Computed properties of Ag3Pd3Cd2 (Fmmm)

This crystal was modelled from Ag3In (Pm-3m) by replacing In by Cd, then replacing 50% of the Ag by Pd in an ordered pattern.

Method
Structure relaxed by r2SCAN in the program VASP. Also run on that structure: the hybrid HSE06 (VASP). Relaxed separately: PBEsol (VASP) and the machine-learned potential SevenNet-l3i5.

Computing times, on virtual CPUs of a shared Intel Xeon server
Method | k-points | One run
r2SCAN (VASP) | 8×8×8 | not given
r2SCAN (GPAW) | 8×8×8 | 7.1 min on 8 CPUs
PBEsol (VASP) | 8×8×8 | not given
OFR2 (VASP) | 8×8×8 | not given
MS2 (VASP) | 8×8×8 | not given
HSE06 (VASP) | 6×6×6 | not given
SevenNet-l3i5 | n/a | under 1 s on 1 CPU
One run is the wall time to compute the 8-atom cell from scratch, at fixed geometry with those k-points, plus any analysis of its bands, orbitals and charges, which differs between methods. HSE06 (VASP) takes its exact exchange from every second k-point along each axis.

HSE06 tends to make a metal's bands too wide and its moments too large, so a GGA is often nearer to measurement. The density of states is a broadened average over interpolated bands, and can be 20% or more from the value at the Fermi level itself.

Structure
The crystal is orthorhombic (Fmmm). Its primitive cell in POSCAR format:
Ag3Pd3Cd2
1.0
4.2334 0 3.8779
0 4.099 3.8779
0 -4.099 3.8779
Pd Ag Cd
3 3 2
Direct
0 0.5 0
0 0 0.5
0.5 0 0
0.5 0.5 0.5
0.5 0 0.5
0.5 0.5 0
0 0 0
0 0.5 0.5

Properties
Property | r2SCAN | HSE06 | PBEsol | SevenNet-l3i5
Formation energy (eV/atom) | −0.247 | n/a | −0.225 | −0.226
Volume per atom (Å³) | 16.82 | n/a | 16.29 | 17.44
Bulk modulus (GPa) | n/a | n/a | n/a | 109
Density of states within 0.4 eV of E_F (states/eV per atom) | 0.24 | 0.19 | 0.26 | n/a

It has no band gap in r2SCAN. It has none in HSE06 either.

Stability
At 0 K, SevenNet-l3i5 finds no imaginary vibration in a supercell of 64 atoms.